Crystal record: Pb2CdHgSe4 (P3m1)

This crystal was derived from Pb2CdZnSe4 (P3m1; itself made from CdSe by substitution) by replacing Zn by Hg.

How was it computed?
Structure relaxed by HSE06 in our DFT code. Relaxed separately: r2SCAN (our DFT code) and the machine-learned potential PET-MAD-S 1.6.

Computing times, on virtual CPUs of a shared Intel Xeon server
Method | k-points | One run
HSE06 (our DFT code) | 8×8×2 | 2.7 min on 6 CPUs
HSE06 (VASP) | 4×4×1 | not given
r2SCAN (our DFT code) | 8×8×2 | 2.5 min on 1 CPU
GLLB-SC (GPAW) | 8×8×2 | not given
PBE0 (VASP) | 4×4×1 | not given
PET-MAD-S 1.6 | n/a | under 1 s on 1 CPU
One run is the wall time to compute the 8-atom cell from scratch, at fixed geometry with those k-points, plus any analysis of its bands, orbitals and charges, which differs between methods. Semilocal runs correct the energies, forces and stresses of HSE06 (VASP) for a coarse k-mesh, and a single run's time leaves them out.

A machine-learned potential finds that this structure, once disturbed, distorts and gains at least 51 meV per atom. Spin-orbit coupling is left out of the properties listed below, though the crystal holds Hg and Pb.

What does the calculation predict?
Property | Method and value
Band gap (eV) | HSE06 gives 1.09, r2SCAN gives 0.77
Formation energy (eV/atom) | HSE06 gives −0.465, r2SCAN gives −0.474, PET-MAD-S 1.6 gives −0.477
Volume per atom (Å³) | HSE06 gives 33.94, r2SCAN gives 33.76, PET-MAD-S 1.6 gives 33.88
Harmonic-mean electron mass (m_e) | r2SCAN gives 0.144

In HSE06 the gap is indirect. PBE0 typically makes a semiconductor's gap 0.5 eV too wide. The hybrid PBE0 in the program VASP disagrees on the band gap, giving 1.75 eV. LDA in the program VASP disagrees on the band gap, giving 0.37 eV.

What is known of its stability?
At 0 K, PET-MAD-S 1.6 finds a vibration that is very soft or unstable.

Where are the atoms?
The crystal is trigonal (P3m1). Its primitive cell in extended XYZ format, in Å:
8
Lattice="4.3978 0 0 -2.1989 3.8086 0 0 0 16.2097" pbc="T T T"
Hg 0 0 12.455
Se 0 0 7.015
Se 2.199 1.27 2.494
Se 0 0 15.211
Se 2.199 1.27 11.631
Cd 2.199 1.27 15.951
Pb 0 0 3.85
Pb 2.199 1.27 8.416

Cd has 4 Se at 2.64 to 2.75 Å; Hg has 4 Se at 2.67 to 2.76 Å; Pb has 4 Se at 2.88 to 3.21 Å.